Computed properties of Nb6Mn5Ru (Immm)

The starting structure is a calculated one from the Alexandria database (agm006132446).

Method
We optimised the atoms and lattice with plane-wave PBEsol in our DFT code, keeping the symmetry. We then ran the hybrid HSE06 (our DFT code) and MS-B86bl (VASP) on the result. For comparison we relaxed it with the machine-learned potential PET-OMat-S.

Computing times, on virtual CPUs of a shared AMD EPYC server
Method | k-points | One run
PBEsol (our DFT code) | 7×7×7 | 64 s on 1 CPU
MS-B86bl (VASP) | 7×7×7 | not given
r2SCAN (our DFT code) | 7×7×7 | 66 s on 1 CPU
HSE06 (our DFT code) | 7×7×7 | 79 s on 12 CPUs
HISS (our DFT code) | 7×7×7 | 90 s on 12 CPUs
PET-OMat-S | n/a | under 1 s on 1 CPU
One run is the wall time to compute the 12-atom cell from scratch, at fixed geometry with those k-points, plus any analysis of its bands, orbitals and charges, which differs between methods.

The properties listed below are for a state with no moment on Mn. The formation energy's elemental references include antiferromagnetic fcc Mn. HSE06 tends to make a metal's bands too wide and its moments too large, so a GGA is often nearer to measurement. MS-B86bl is a meta-GGA “made simple”, meant for molecules on metals. The density of states is a broadened average over interpolated bands, and can be 20% or more from the value at the Fermi level itself.

Structure
The crystal is orthorhombic (Immm). Its primitive cell in extended XYZ format, in Å:
12
Lattice="4.3117 0 0 0 6.1028 0 2.1558 -3.0514 6.4582" pbc="T T T"
Mn 2.156 0 0
Mn 4.312 0 2.151
Mn 2.156 3.051 4.308
Mn 2.156 0 4.308
Mn 4.312 3.051 2.15
Nb 0 1.488 0
Nb 0 4.615 0
Nb 4.312 1.544 4.271
Nb 2.156 1.508 2.187
Nb 4.312 -1.544 4.271
Nb 2.156 4.595 2.187
Ru 2.156 3.051 0

Properties
Formation energy (eV/atom): PBEsol gives −0.162, PET-OMat-S gives −0.146
Volume per atom (Å³): PBEsol gives 14.16, PET-OMat-S gives 14.79
Bulk modulus (GPa): PBEsol gives 243, PET-OMat-S gives 207
Density of states within 0.4 eV of E_F (states/eV per atom): PBEsol gives 0.66, HSE06 gives 0.29, MS-B86bl gives 0.44
Shear modulus (GPa): PBEsol gives 92, PET-OMat-S gives 85
Debye temperature from elasticity (K): PBEsol gives 438, PET-OMat-S gives 424

It has no band gap in PBEsol, and the states at the Fermi level are mainly Mn d and Nb d. It has none in HSE06 or HISS either.

Stability
At 0 K, PBEsol finds no imaginary vibration at the zone centre.